Relaxed structures: PtS

In PtS, a fraction x of the S atoms was replaced by Se. Every composition used one cell of 8 atoms with 4 of these sites, and the atoms and the lattice relaxed.

Pt4SeS3 (I-42m), relaxed in PBEsol (VASP):
{"group": "I-42m", "cell": {"a": 4.972, "c": 12.314}, "sites": [["Pt", "8i", 0.2447, 0.2447, 0.3723], ["S", "2b", 0, 0, 0.5], ["S", "4e", 0, 0, 0.2475], ["Se", "2a", 0, 0, 0]]}

Pt4SeS3 (I-42m), relaxed in LDA (Quantum ESPRESSO):
{"group": "I-42m", "cell": {"a": 4.923, "c": 12.273}, "sites": [["Pt", "8i", 0.2447, 0.2447, 0.3723], ["S", "2b", 0, 0, 0.5], ["S", "4e", 0, 0, 0.2475], ["Se", "2a", 0, 0, 0]]}

Pt2SeS (Fmmm), relaxed in r2SCAN (VASP):
{"group": "Fmmm", "cell": {"a": 7.161, "b": 7.165, "c": 12.566}, "sites": [["Pt", "8c", 0, 0.25, 0.25], ["Pt", "8g", 0.2399, 0, 0], ["S", "8i", 0, 0, 0.1274], ["Se", "8i", 0, 0, 0.3773]]}

Pt2SeS (Fmmm), relaxed in PBEsol (VASP):
{"group": "Fmmm", "cell": {"a": 7.117, "b": 7.121, "c": 12.487}, "sites": [["Pt", "8c", 0, 0.25, 0.25], ["Pt", "8g", 0.2389, 0, 0.5], ["S", "8i", 0, 0, 0.3722], ["Se", "8i", 0, 0, 0.1224]]}

Pt2SeS (Fmmm), relaxed in LDA (Quantum ESPRESSO):
{"group": "Fmmm", "cell": {"a": 7.044, "b": 7.048, "c": 12.44}, "sites": [["Pt", "8c", 0, 0.25, 0.25], ["Pt", "8g", 0.2389, 0, 0], ["S", "8i", 0, 0, 0.1278], ["Se", "8i", 0, 0, 0.3776]]}

Pt4Se3S (I-42m), relaxed in PBEsol (VASP):
{"group": "I-42m", "cell": {"a": 5.096, "c": 12.643}, "sites": [["Pt", "8i", 0.2442, 0.2442, 0.6222], ["S", "2b", 0, 0, 0.5], ["Se", "2a", 0, 0, 0], ["Se", "4e", 0, 0, 0.2471]]}

Pt4Se3S (I-42m), relaxed in LDA (Quantum ESPRESSO):
{"group": "I-42m", "cell": {"a": 5.042, "c": 12.595}, "sites": [["Pt", "8i", 0.2442, 0.2442, 0.6222], ["S", "2b", 0, 0, 0.5], ["Se", "2a", 0, 0, 0], ["Se", "4e", 0, 0, 0.2471]]}
